Relaxed structures: Pd4GeSi

Hydrostatic pressure was applied to Pd4GeSi. The atoms and the lattice relaxed at each pressure.

Pd4GeSi (P-6m2), at 1.5 GPa, relaxed in PBE (GPAW):
{"group": "P-6m2", "cell": {"a": 4.246, "c": 5.669}, "sites": [["Ge", "1c", "1/3", "2/3", 0], ["Pd", "1a", 0, 0, 0], ["Pd", "1d", "1/3", "2/3", 0.5], ["Pd", "2i", "2/3", "1/3", 0.2536], ["Si", "1b", 0, 0, 0.5]]}

Pd4GeSi (P-6m2), at 3 GPa, relaxed in PBE (GPAW):
{"group": "P-6m2", "cell": {"a": 4.239, "c": 5.636}, "sites": [["Ge", "1c", "1/3", "2/3", 0], ["Pd", "1a", 0, 0, 0], ["Pd", "1d", "1/3", "2/3", 0.5], ["Pd", "2i", "2/3", "1/3", 0.2535], ["Si", "1b", 0, 0, 0.5]]}

Pd4GeSi (P-6m2), at 4.5 GPa, relaxed in PBE (GPAW):
{"group": "P-6m2", "cell": {"a": 4.232, "c": 5.607}, "sites": [["Ge", "1c", "1/3", "2/3", 0], ["Pd", "1a", 0, 0, 0], ["Pd", "1d", "1/3", "2/3", 0.5], ["Pd", "2i", "2/3", "1/3", 0.2534], ["Si", "1b", 0, 0, 0.5]]}

Pd4GeSi (P-6m2), at 6 GPa, relaxed in PBE (GPAW):
{"group": "P-6m2", "cell": {"a": 4.225, "c": 5.579}, "sites": [["Ge", "1c", "1/3", "2/3", 0], ["Pd", "1a", 0, 0, 0], ["Pd", "1d", "1/3", "2/3", 0.5], ["Pd", "2i", "2/3", "1/3", 0.2533], ["Si", "1b", 0, 0, 0.5]]}
